Relaxed structures: Hf4ZrC4

In Hf4ZrC4, every Hf atom was replaced by Ti, V, Nb or Ta. Each began in the structure of Hf4ZrC4, and the atoms and the lattice relaxed within its symmetry.

Hf4ZrC4 (I4/m), relaxed in PBEsol (VASP):
{"group": "I4/m", "cell": {"a": 7.334, "c": 4.587}, "sites": [["C", "8h", 0.0993, 0.7003, 0], ["Hf", "8h", 0.1095, 0.6881, 0.5], ["Zr", "2a", 0, 0, 0]]}

Hf4ZrC4 (I4/m), relaxed in N12 (VASP):
{"group": "I4/m", "cell": {"a": 7.282, "c": 4.554}, "sites": [["C", "8h", 0.0996, 0.6998, 0], ["Hf", "8h", 0.1094, 0.6881, 0.5], ["Zr", "2a", 0, 0, 0]]}

Ti4ZrC4 (I4/m), relaxed in PBEsol (VASP):
{"group": "I4/m", "cell": {"a": 7.006, "c": 4.275}, "sites": [["C", "8h", 0.1037, 0.6949, 0], ["Ti", "8h", 0.1122, 0.6817, 0.5], ["Zr", "2a", 0, 0, 0]]}

Ti4ZrC4 (I4/m), relaxed in N12 (VASP):
{"group": "I4/m", "cell": {"a": 6.956, "c": 4.246}, "sites": [["C", "8h", 0.1044, 0.6941, 0], ["Ti", "8h", 0.112, 0.6819, 0.5], ["Zr", "2a", 0, 0, 0]]}

V4ZrC4 (I4/m), relaxed in PBEsol (VASP):
{"group": "I4/m", "cell": {"a": 6.807, "c": 4.079}, "sites": [["C", "8h", 0.1068, 0.688, 0], ["V", "8h", 0.1175, 0.672, 0.5], ["Zr", "2a", 0, 0, 0]]}

V4ZrC4 (I4/m), relaxed in N12 (VASP):
{"group": "I4/m", "cell": {"a": 6.758, "c": 4.055}, "sites": [["C", "8h", 0.1075, 0.6872, 0], ["V", "8h", 0.1167, 0.6727, 0.5], ["Zr", "2a", 0, 0, 0]]}

Nb4ZrC4 (I4/m), relaxed in PBEsol (VASP):
{"group": "I4/m", "cell": {"a": 7.132, "c": 4.431}, "sites": [["C", "8h", 0.1005, 0.6951, 0], ["Nb", "8h", 0.1131, 0.6831, 0.5], ["Zr", "2a", 0, 0, 0]]}

Nb4ZrC4 (I4/m), relaxed in N12 (VASP):
{"group": "I4/m", "cell": {"a": 7.092, "c": 4.406}, "sites": [["C", "8h", 0.101, 0.695, 0], ["Nb", "8h", 0.1126, 0.6833, 0.5], ["Zr", "2a", 0, 0, 0]]}

Ta4ZrC4 (I4/m), relaxed in PBEsol (VASP):
{"group": "I4/m", "cell": {"a": 7.12, "c": 4.415}, "sites": [["C", "8h", 0.1011, 0.6943, 0], ["Ta", "8h", 0.1128, 0.6847, 0.5], ["Zr", "2a", 0, 0, 0]]}

Ta4ZrC4 (I4/m), relaxed in N12 (VASP):
{"group": "I4/m", "cell": {"a": 7.075, "c": 4.384}, "sites": [["C", "8h", 0.1017, 0.6942, 0], ["Ta", "8h", 0.1128, 0.6841, 0.5], ["Zr", "2a", 0, 0, 0]]}

Nb4ZrC4 (I4/m), held on the lattice of Hf4ZrC4, relaxed in r2SCAN (VASP):
{"group": "I4/m", "cell": {"a": 7.39, "c": 4.611}, "sites": [["C", "8h", 0.1004, 0.6971, 0], ["Nb", "8h", 0.1198, 0.675, 0.5], ["Zr", "2a", 0, 0, 0]]}

Nb4ZrC4 (I4/m), held on the lattice of Hf4ZrC4, relaxed in PBEsol (VASP):
{"group": "I4/m", "cell": {"a": 7.334, "c": 4.587}, "sites": [["C", "8h", 0.1011, 0.6963, 0], ["Nb", "8h", 0.118, 0.6762, 0.5], ["Zr", "2a", 0, 0, 0]]}
